Relaxed structures: CsOs2O6

In CsOs2O6, one O atom in 24 was replaced by H, C or N. All runs used one cell of 36 atoms, in which the atoms and the lattice relaxed.

C substituting for O in CsOs2O6 (I41/amd), 1 in 24, relaxed in r2SCAN:
36
Lattice="-5.0726 -5.0977 -0.0106 -5.0726 5.0977 0.0106 0 -0.0212 -10.1926" pbc="T T T"
O -5.088 3.108 -10.179
O -2.56 -2.567 -9.534
Os -3.819 -3.839 -8.901
Os -6.322 3.786 -8.92
O -5.064 5.02 -8.204
O -4.596 -2.667 -7.699
O -2.53 -0.71 -7.689
O -5.635 2.502 -7.669
O -7.616 0.62 -7.636
Cs -2.544 2.537 -7.642
O -5.069 -0.01 -7.094
Os -6.303 1.25 -6.386
Os -3.752 -1.261 -6.333
O -7.59 2.489 -5.789
O -5.066 -1.998 -5.071
Cs -10.016 -0.011 -5.096
O -6.854 -0.011 -5.096
C -3.38 -0.011 -5.096
O -5.066 1.977 -5.122
O -7.59 -2.51 -4.404
Os -3.752 1.24 -3.86
Os -6.303 -1.272 -3.807
O -5.069 -0.011 -3.098
Cs -2.544 -2.558 -2.551
O -7.616 -0.641 -2.557
O -5.635 -2.523 -2.523
O -2.53 0.689 -2.504
O -4.596 2.646 -2.494
O -5.064 -5.041 -1.989
Os -6.322 -3.807 -1.272
Os -3.819 3.818 -1.291
O -2.56 2.546 -0.659
O -5.088 -3.129 -0.013
O -8.394 0 0
Cs -5.043 0 0
O -1.82 0 0

C substituting for O in CsOs2O6 (I41/amd), 1 in 24, relaxed in PBEsol:
36
Lattice="-5.0649 -5.0855 -0.011 -5.0649 5.0855 0.011 0 -0.0219 -10.1683" pbc="T T T"
O -5.083 -3.127 -10.17
O -2.561 -2.564 -9.507
Os -3.823 -3.833 -8.878
Os -6.314 3.771 -8.9
O -5.058 5.008 -8.175
O -4.607 -2.658 -7.662
O -2.527 -0.714 -7.667
O -5.61 2.491 -7.658
O -7.605 0.621 -7.618
Cs -2.539 2.523 -7.615
O -5.058 -0.018 -7.089
Os -6.289 1.245 -6.375
Os -3.75 -1.269 -6.325
O -7.577 2.481 -5.775
Cs -9.991 -0.011 -5.084
O -6.829 -0.011 -5.084
C -3.382 -0.011 -5.084
O -5.048 1.979 -5.12
O -5.048 -2.001 -5.048
O -7.577 -2.503 -4.393
Os -6.289 -1.267 -3.793
Os -3.75 1.247 -3.843
O -5.058 -0.004 -3.079
Cs -2.539 -2.545 -2.553
O -7.605 -0.642 -2.551
O -5.61 -2.513 -2.511
O -2.527 0.692 -2.502
O -4.607 2.636 -2.506
O -5.058 -5.03 -1.993
Os -6.314 -3.793 -1.268
Os -3.823 3.811 -1.291
O -2.561 2.542 -0.661
O -8.393 0 0
Cs -5.029 0 0
O -1.806 0 0
O -5.083 3.105 0.002
